Relaxed structures: Zr2Nb2MoC5

Biaxial strain was applied to Zr2Nb2MoC5 in the (11-20) plane. Positive strain is tensile. Indices refer to the conventional cell of the ordered crystal (R-3m). The atoms and the rest of the lattice relaxed, so that the only stress is the imposed one.

Zr2Nb2MoC5 (R-3m), relaxed in r2SCAN (VASP):
{"group": "R-3m", "cell": {"a": 3.221, "c": 39.181}, "sites": [["C", "3a", 0, 0, 0], ["C", "6c", 0, 0, 0.1977], ["C", "6c", 0, 0, 0.4045], ["Mo", "3b", 0, 0, 0.5], ["Nb", "6c", 0, 0, 0.1036], ["Zr", "6c", 0, 0, 0.2984]]}

Zr2Nb2MoC5 (R-3m), -1.5% biaxial strain in the (11-20) plane, relaxed in PBE (VASP):
{"group": "C2/m", "cell": {"a": 5.496, "b": 3.253, "c": 13.004, "beta": 98.1}, "sites": [["C", "2a", 0, 0, 0], ["C", "4i", 0.0957, 0.5, 0.7866], ["C", "4i", 0.1975, 0, 0.593], ["Mo", "2d", 0, 0.5, 0.5], ["Nb", "4i", 0.1041, 0, 0.3106], ["Zr", "4i", 0.2016, 0.5, 0.105]]}

Zr2Nb2MoC5 (R-3m), +1.5% biaxial strain in the (11-20) plane, relaxed in PBE (VASP):
{"group": "C2/m", "cell": {"a": 5.663, "b": 3.192, "c": 13.4, "beta": 98.1}, "sites": [["C", "2a", 0, 0, 0], ["C", "4i", 0.0952, 0.5, 0.7864], ["C", "4i", 0.1978, 0, 0.593], ["Mo", "2d", 0, 0.5, 0.5], ["Nb", "4i", 0.103, 0, 0.3103], ["Zr", "4i", 0.2018, 0.5, 0.1048]]}

Zr2Nb2MoC5 (R-3m), +3% biaxial strain in the (11-20) plane, relaxed in PBE (VASP):
{"group": "C2/m", "cell": {"a": 5.747, "b": 3.165, "c": 13.598, "beta": 98.1}, "sites": [["C", "2a", 0, 0, 0], ["C", "4i", 0.0949, 0.5, 0.7862], ["C", "4i", 0.198, 0, 0.593], ["Mo", "2d", 0, 0.5, 0.5], ["Nb", "4i", 0.1028, 0, 0.3101], ["Zr", "4i", 0.2021, 0.5, 0.1047]]}

Zr2Nb2MoC5 (R-3m), +3% biaxial strain in the (11-20) plane, relaxed in r2SCAN (VASP):
{"group": "C2/m", "cell": {"a": 5.746, "b": 3.166, "c": 13.588, "beta": 98.1}, "sites": [["C", "2a", 0, 0, 0], ["C", "4i", 0.0945, 0.5, 0.7862], ["C", "4i", 0.1979, 0, 0.5932], ["Mo", "2d", 0, 0.5, 0.5], ["Nb", "4i", 0.1028, 0, 0.3102], ["Zr", "4i", 0.2021, 0.5, 0.1046]]}

Zr2Nb2MoC5 (R-3m), +3% biaxial strain in the (11-20) plane, other dimensions held, relaxed in PBE (VASP):
{"group": "C2/m", "cell": {"a": 5.747, "b": 3.221, "c": 13.598, "beta": 98.1}, "sites": [["C", "2a", 0, 0, 0], ["C", "4i", 0.0949, 0.5, 0.786], ["C", "4i", 0.1978, 0, 0.593], ["Mo", "2d", 0, 0.5, 0.5], ["Nb", "4i", 0.103, 0, 0.3105], ["Zr", "4i", 0.2019, 0.5, 0.1048]]}
